Computed properties of Mo3Si3C5 (Cm)

Mo3Si3C5 was built from Nb3Si3C5 (Cm; itself made from Nb6C5 by substitution) by replacing Nb by Mo.

Method
We optimised the atoms and lattice with plane-wave PBEsol in VASP, keeping the symmetry. For comparison we relaxed it with the machine-learned potential PET-OMat-S.

Computing times, on virtual CPUs of a shared server
Method | k-points | One run
PBEsol (VASP) | 8×8×6 | 3.1 min on 2 CPUs
r2SCAN+rVV10 (VASP) | 8×8×6 | 3.7 min on 6 CPUs
PET-OMat-S | n/a | under 1 s on 1 CPU
One run is the wall time to compute the 11-atom cell from scratch, at fixed geometry with those k-points, plus any analysis of its bands, orbitals and charges, which differs between methods.

The density of states is a broadened average over interpolated bands, and can be 20% or more from the value at the Fermi level itself. The formation energy's elemental references include diamond-cubic C.

Structure
The crystal is monoclinic (Cm). Its primitive cell in fractional coordinates:
a, b, c = 5.303, 5.303, 5.692 Å; α, β, γ = 102.74°, 102.74°, 126.6°
C 0.5522 0.5522 0.4928
C 0.7713 0.4615 0.0022
C 0.4615 0.7713 0.0022
C 0.8146 0.2034 0.5328
C 0.2034 0.8146 0.5328
Si 0.6788 0.6788 0.2237
Si 0.5981 0.9219 0.7425
Si 0.9219 0.5981 0.7425
Mo 0.1671 0.1671 0.7291
Mo 0.0042 0.3269 0.2497
Mo 0.3269 0.0042 0.2497

Properties
Formation energy (eV/atom): PBEsol gives 0.341, PET-OMat-S gives 0.400
Volume per atom (Å³): PBEsol gives 10.18, PET-OMat-S gives 10.49
Bulk modulus (GPa): PET-OMat-S gives 200
Density of states within 0.4 eV of E_F (states/eV per atom): PBEsol gives 0.32

It has no band gap in PBEsol, and the states at the Fermi level are mainly Mo d.

Stability
At 0 K, PET-OMat-S finds no imaginary vibration in a supercell of 44 atoms. In PBEsol it is unstable against its elements.